Mg2WRh3 (P4/mmm)

The starting structure is a calculated one from the Alexandria database (agm005787972).

How was it computed?
r2SCAN: meta-GGA DFT (our DFT code), gave the structure
PBEsol: plane-wave DFT (our DFT code), relaxed for itself

Computing times, on virtual CPUs of a shared AMD EPYC server
Method | k-points | One run
r2SCAN (our DFT code) | 14×14×4 | 68 s on 1 CPU
r2SCAN (VASP) | 14×14×4 | not given
PBEsol (our DFT code) | 14×14×4 | 45 s on 1 CPU
r2SCAN+D3(BJ) (our DFT code) | 14×14×4 | 39 s on 1 CPU
HSE06 (our DFT code) | 11×11×3 | 56 s on 4 CPUs
One run is the wall time to compute the 6-atom cell from scratch, at fixed geometry with those k-points, plus any analysis of its bands, orbitals and charges, which differs between methods.

The plasma energy is the unscreened one, from the bands' slopes on the Fermi surface, which was sampled on a fine grid of its own, and not on the k-mesh. It is not the plasmon's energy, which is shifted by transitions between bands. Among metals that have been measured, Drude fits to optical data mostly come within 10% of such values for simple and noble metals. They are up to about 40% lower for transition metals and their compounds, and lower still for strongly correlated ones. The mean over directions is a root mean square. Spin-orbit coupling can matter with W: in tests on metals with 5d elements, it lowered the plasma energy by 5% typically and 17% at most. The product ρλ of resistivity and mean free path follows from the Fermi surface alone, which was sampled on a fine grid of its own, and not on the k-mesh. It assumes one mean free path λ for all electrons, and gives neither ρ nor λ by itself. The smaller it is, the less resistivity a thin film's or wire's surfaces add. As a guide to real films it is rough: among metals that have been measured, fits to resistivity against thickness match it for some, and are larger for most, at times tenfold. The mean over directions is a harmonic one. Spin-orbit coupling can matter with W: in tests on W and Pt, it raised ρλ by 10 to 25%.

What does the calculation predict?
Property | Method and value
Formation energy (eV/atom) | r2SCAN gives −0.355, PBEsol gives −0.322
Volume per atom (Å³) | r2SCAN gives 14.64, PBEsol gives 14.57
Drude plasma energy (mean over directions), in eV | r2SCAN gives 5.89, PBEsol gives 5.96
Resistivity times mean free path, ρλ (mean over directions), in 10⁻¹⁶ Ω m² | r2SCAN gives 8.4, PBEsol gives 8.0

It has no band gap in r2SCAN, and the states at the Fermi level are mainly Rh d and W d. It has none in HSE06 either.

What is known of its stability?
At 0 K, SOGGA in the program VASP finds no imaginary vibration at the zone centre.

Where are the atoms?
The crystal is tetragonal, P4/mmm (No. 123), with a = 2.940 Å, c = 10.168 Å. Its sites are Mg 2g (0, 0, 0.3399); Rh 1d (1/2, 1/2, 1/2), 2h (1/2, 1/2, 0.1678); W 1a (0, 0, 0).